Relaxed structures: Al5As3Sb2

In Al5As3Sb2, one Sb atom in 6 was replaced by Se or Te. All runs used one cell of 30 atoms, in which the atoms and the lattice relaxed.

Se substituting for Sb in Al5As3Sb2 (C2), 1 in 6, relaxed in PBE (VASP):
30
Lattice="-6.5787 0.0016 -6.5985 6.5869 0.0013 -6.6067 6.583 -8.8632 -0.0022" pbc="T T T"
Sb 4.643 -5.612 -12.522
Al 2.544 -4.17 -11.773
As 7.287 -8.579 -11.209
Al 5.343 -7.178 -10.483
As 3.336 -8.548 -9.863
As 3.283 -2.648 -9.947
Al 1.299 -1.266 -9.341
As 5.933 -5.629 -8.619
As -0.632 -2.643 -8.602
Al 4.04 -4.109 -8.076
Al -2.537 -1.16 -8.002
Sb 8.511 -8.587 -7.254
Sb 1.99 -5.623 -7.303
Al 6.546 -6.925 -6.591
Al 0.024 -3.953 -6.588
Al 6.572 -0.982 -6.64
Se 4.633 -8.564 -5.915
Sb 4.636 -2.658 -5.921
Al 2.618 -7.11 -5.182
Al 2.58 -1.186 -5.108
As 7.192 -5.64 -4.565
As 0.63 -2.638 -4.57
Al 5.282 -4.206 -3.85
Al -1.318 -1.252 -3.898
As 3.297 -5.624 -3.322
Al 7.872 -7.195 -2.742
Al 1.289 -4.228 -2.737
As 5.897 -8.557 -2.071
Al 3.985 -7.085 -1.44
Sb 1.965 -2.646 -0.677

Te substituting for Sb in Al5As3Sb2 (C2), 1 in 6, relaxed in PBE (VASP):
30
Lattice="-6.6113 0.001 -6.6331 6.6209 0.001 -6.6427 6.6161 -8.9094 -0.0035" pbc="T T T"
Sb 4.666 -5.646 -12.591
Al 2.581 -4.178 -11.825
As 7.288 -8.625 -11.246
Al 5.346 -7.218 -10.537
As 3.33 -8.596 -9.952
As 3.299 -2.675 -9.97
Al 1.304 -1.275 -9.39
As 5.962 -5.641 -8.692
As -0.63 -2.678 -8.673
Al -2.589 -1.244 -8.157
Al 4.055 -4.143 -8.098
Sb 8.58 -8.629 -7.318
Sb 1.975 -5.638 -7.346
Al 6.687 -6.877 -6.666
Al 6.611 -0.985 -6.655
Al 0.005 -3.968 -6.63
Te 4.659 -8.611 -5.952
Sb 4.66 -2.667 -5.952
Al 2.52 -7.072 -5.167
Al 2.587 -1.19 -5.163
As 7.26 -5.65 -4.585
As 0.657 -2.672 -4.599
Al 5.318 -4.239 -3.891
Al -1.282 -1.334 -3.816
As 3.318 -5.637 -3.315
Al 7.913 -7.231 -2.757
Al 1.297 -4.249 -2.752
As 5.952 -8.603 -2.054
Al 4.027 -7.127 -1.451
Sb 1.952 -2.676 -0.677
